Relaxed structures: NbWMoSi6

Hydrostatic pressure was applied to NbWMoSi6. The atoms and the lattice relaxed at each pressure.

NbWMoSi6 (Imm2), at 2 GPa, relaxed in r2SCAN (VASP):
{"group": "Imm2", "cell": {"a": 3.21, "b": 7.914, "c": 9.675}, "sites": [["Mo", "2a", 0, 0, 0.6671], ["Nb", "2a", 0, 0, 0.3332], ["Si", "4d", 0, 0.333, 0.0032], ["Si", "4d", 0, 0.3331, 0.6637], ["Si", "4d", 0, 0.3357, 0.333], ["W", "2a", 0, 0, 0.9998]]}

NbWMoSi6 (Imm2), at 2 GPa, relaxed in PBE (Quantum ESPRESSO):
{"group": "Imm2", "cell": {"a": 3.225, "b": 7.969, "c": 9.714}, "sites": [["Mo", "2a", 0, 0, 0.6671], ["Nb", "2a", 0, 0, 0.3332], ["Si", "4d", 0, 0.3329, 0.6639], ["Si", "4d", 0, 0.333, 0.0031], ["Si", "4d", 0, 0.3355, 0.3329], ["W", "2a", 0, 0, 0.9998]]}

NbWMoSi6 (Imm2), at 4 GPa, relaxed in r2SCAN (VASP):
{"group": "Imm2", "cell": {"a": 3.2, "b": 7.895, "c": 9.643}, "sites": [["Mo", "2a", 0, 0, 0.6671], ["Nb", "2a", 0, 0, 0.3332], ["Si", "4d", 0, 0.3328, 0.0031], ["Si", "4d", 0, 0.3329, 0.6638], ["Si", "4d", 0, 0.3355, 0.333], ["W", "2a", 0, 0, 0.9998]]}

NbWMoSi6 (Imm2), at 4 GPa, relaxed in PBE (Quantum ESPRESSO):
{"group": "Imm2", "cell": {"a": 3.214, "b": 7.947, "c": 9.681}, "sites": [["Mo", "2a", 0, 0, 0.6671], ["Nb", "2a", 0, 0, 0.3332], ["Si", "4d", 0, 0.3327, 0.664], ["Si", "4d", 0, 0.3329, 0.003], ["Si", "4d", 0, 0.3353, 0.3329], ["W", "2a", 0, 0, 0.9998]]}

NbWMoSi6 (Imm2), at 8 GPa, relaxed in r2SCAN (VASP):
{"group": "Imm2", "cell": {"a": 3.18, "b": 7.858, "c": 9.584}, "sites": [["Mo", "2a", 0, 0, 0.6671], ["Nb", "2a", 0, 0, 0.3332], ["Si", "4d", 0, 0.3326, 0.003], ["Si", "4d", 0, 0.3326, 0.664], ["Si", "4d", 0, 0.3351, 0.3329], ["W", "2a", 0, 0, 0.9998]]}

NbWMoSi6 (Imm2), at 8 GPa, relaxed in PBE (Quantum ESPRESSO):
{"group": "Imm2", "cell": {"a": 3.193, "b": 7.907, "c": 9.618}, "sites": [["Mo", "2a", 0, 0, 0.6671], ["Nb", "2a", 0, 0, 0.3332], ["Si", "4d", 0, 0.3324, 0.6642], ["Si", "4d", 0, 0.3326, 0.0029], ["Si", "4d", 0, 0.3349, 0.3328], ["W", "2a", 0, 0, 0.9998]]}
